Relaxed structures: LaIr

In LaIr, a fraction x of the Ir atoms was replaced by Ni. Every composition used one cell of 8 atoms with 4 of these sites, and the atoms and the lattice relaxed.

LaIr (C2/m), relaxed in r2SCAN (our DFT code):
{"group": "C2/m", "cell": {"a": 7.557, "b": 4.368, "c": 7.931, "beta": 108.79}, "sites": [["Ir", "4i", 0.1673, 0.5, 0.0018], ["La", "4i", 0.0833, 0, 0.2469]]}

LaIr (C2/m), relaxed in PBEsol (our DFT code):
{"group": "C2/m", "cell": {"a": 7.499, "b": 4.338, "c": 7.62, "beta": 109.02}, "sites": [["Ir", "4i", 0.1673, 0.5, 0.002], ["La", "4i", 0.0845, 0, 0.2541]]}

LaIr (C2/m), relaxed in AM05 (VASP):
{"group": "C2/m", "cell": {"a": 7.493, "b": 4.337, "c": 7.705, "beta": 108.91}, "sites": [["Ir", "4i", 0.1673, 0.5, 0.0018], ["La", "4i", 0.0837, 0, 0.2506]]}

LaIr (C2/m), relaxed in mBEEF (VASP):
{"group": "C2/m", "cell": {"a": 7.46, "b": 4.322, "c": 7.985, "beta": 108.31}, "sites": [["Ir", "4i", 0.1672, 0.5, 0.001], ["La", "4i", 0.0811, 0, 0.2416]]}

LaIr (C2/m), relaxed in HSE12 (our DFT code):
{"group": "C2/m", "cell": {"a": 7.571, "b": 4.356, "c": 7.871, "beta": 108.43}, "sites": [["Ir", "4i", 0.1671, 0.5, 0.0015], ["La", "4i", 0.0815, 0, 0.2453]]}

LaIr (C2/m), relaxed in HSE06 (our DFT code):
{"group": "C2/m", "cell": {"a": 7.571, "b": 4.357, "c": 7.867, "beta": 108.47}, "sites": [["Ir", "4i", 0.1671, 0.5, 0.0014], ["La", "4i", 0.0818, 0, 0.2457]]}

LaIr (C2/m), relaxed in optB88-vdW (SIESTA):
{"group": "C2/m", "cell": {"a": 7.584, "b": 4.384, "c": 7.375, "beta": 109.92}, "sites": [["Ir", "4i", 0.1679, 0.5, 0.0035], ["La", "4i", 0.0884, 0, 0.266]]}

La4NiIr3 (Pm), relaxed in PBEsol (our DFT code):
{"group": "Pm", "cell": {"a": 7.326, "b": 4.239, "c": 7.637, "beta": 108.57}, "sites": [["Ir", "1a", 0.3206, 0, 0.9986], ["Ir", "1a", 0.6674, 0, 0.0023], ["Ir", "1b", 0.845, 0.5, 0.999], ["La", "1a", 0.0878, 0, 0.2575], ["La", "1a", 0.9167, 0, 0.7412], ["La", "1b", 0.4123, 0.5, 0.7448], ["La", "1b", 0.5827, 0.5, 0.2568], ["Ni", "1b", 0.1675, 0.5, 0.9998]]}

La2NiIr (Cm), relaxed in r2SCAN (our DFT code):
{"group": "Cm", "cell": {"a": 7.228, "b": 4.166, "c": 7.817, "beta": 107.6}, "sites": [["Ir", "2a", 0.1664, 0.5, 0.0001], ["La", "2a", 0.0838, 0, 0.2557], ["La", "2a", 0.4164, 0.5, 0.7439], ["Ni", "2a", 0.3335, 0, 0.0003]]}

La2NiIr (Cm), relaxed in PBEsol (our DFT code):
{"group": "Cm", "cell": {"a": 7.173, "b": 4.138, "c": 7.584, "beta": 108.21}, "sites": [["Ir", "2a", 0.1664, 0.5, 0], ["La", "2a", 0.0861, 0, 0.26], ["La", "2a", 0.414, 0.5, 0.7395], ["Ni", "2a", 0.3335, 0, 0.0005]]}

La2NiIr (Cm), relaxed in AM05 (VASP):
{"group": "Cm", "cell": {"a": 7.167, "b": 4.136, "c": 7.628, "beta": 108.12}, "sites": [["Ir", "2a", 0.1665, 0.5, 0.9999], ["La", "2a", 0.0855, 0, 0.2582], ["La", "2a", 0.4145, 0.5, 0.7414], ["Ni", "2a", 0.3335, 0, 0.0005]]}

La2NiIr (Cm), relaxed in mBEEF (VASP):
{"group": "Cm", "cell": {"a": 7.182, "b": 4.145, "c": 7.837, "beta": 107.35}, "sites": [["Ir", "2a", 0.1666, 0.5, 0.999], ["La", "2a", 0.0812, 0, 0.2486], ["La", "2a", 0.4175, 0.5, 0.75], ["Ni", "2a", 0.3347, 0, 0.0024]]}

La2NiIr (Cm), relaxed in HSE12 (our DFT code):
{"group": "Cm", "cell": {"a": 7.236, "b": 4.16, "c": 7.834, "beta": 107.9}, "sites": [["Ir", "2a", 0.3337, 0, 0.9996], ["La", "2a", 0.084, 0, 0.2543], ["La", "2a", 0.4156, 0.5, 0.7462], ["Ni", "2a", 0.1667, 0.5, 0.9999]]}

La2NiIr (Cm), relaxed in HSE06 (our DFT code):
{"group": "Cm", "cell": {"a": 7.238, "b": 4.164, "c": 7.826, "beta": 107.99}, "sites": [["Ir", "2a", 0.3337, 0, 0.9996], ["La", "2a", 0.0845, 0, 0.2545], ["La", "2a", 0.4151, 0.5, 0.746], ["Ni", "2a", 0.1667, 0.5, 0.9999]]}

La2NiIr (Cm), relaxed in optB88-vdW (SIESTA):
{"group": "Cm", "cell": {"a": 7.231, "b": 4.174, "c": 7.491, "beta": 108.59}, "sites": [["Ir", "2a", 0.1666, 0.5, 0.0002], ["La", "2a", 0.0885, 0, 0.2673], ["La", "2a", 0.4115, 0.5, 0.7322], ["Ni", "2a", 0.3334, 0, 0.0002]]}

La4Ni3Ir (Pm), relaxed in PBEsol (our DFT code):
{"group": "Pm", "cell": {"a": 7.051, "b": 4.107, "c": 7.495, "beta": 108.46}, "sites": [["Ir", "1b", 0.8378, 0.5, 0.0006], ["La", "1a", 0.0892, 0, 0.2607], ["La", "1a", 0.9116, 0, 0.7393], ["La", "1b", 0.41, 0.5, 0.74], ["La", "1b", 0.5871, 0.5, 0.2611], ["Ni", "1a", 0.3299, 0, 0.0011], ["Ni", "1a", 0.6552, 0, 0.9983], ["Ni", "1b", 0.1793, 0.5, 0.999]]}

LaNi (C2/m), relaxed in r2SCAN (our DFT code):
{"group": "C2/m", "cell": {"a": 7.039, "b": 4.091, "c": 7.664, "beta": 107.84}, "sites": [["La", "4i", 0.0864, 0, 0.2532], ["Ni", "4i", 0.1666, 0.5, 0.999]]}

LaNi (C2/m), relaxed in PBEsol (our DFT code):
{"group": "C2/m", "cell": {"a": 6.977, "b": 4.057, "c": 7.394, "beta": 108.28}, "sites": [["La", "4i", 0.0868, 0, 0.2585], ["Ni", "4i", 0.1666, 0.5, 0.9987]]}

LaNi (C2/m), relaxed in HSE12 (our DFT code):
{"group": "C2/m", "cell": {"a": 7.065, "b": 4.151, "c": 7.602, "beta": 108.6}, "sites": [["La", "4i", 0.0828, 0, 0.2513], ["Ni", "4i", 0.1679, 0.5, 0.9997]]}

LaNi (C2/m), relaxed in HSE06 (our DFT code):
{"group": "C2/m", "cell": {"a": 7.057, "b": 4.146, "c": 7.617, "beta": 108.56}, "sites": [["La", "4i", 0.0836, 0, 0.2514], ["Ni", "4i", 0.1678, 0.5, 0.9994]]}

LaNi (C2/m), relaxed in optB88-vdW (SIESTA):
{"group": "C2/m", "cell": {"a": 7.019, "b": 4.065, "c": 7.333, "beta": 108.53}, "sites": [["La", "4i", 0.0889, 0, 0.267], ["Ni", "4i", 0.1664, 0.5, 0.9984]]}
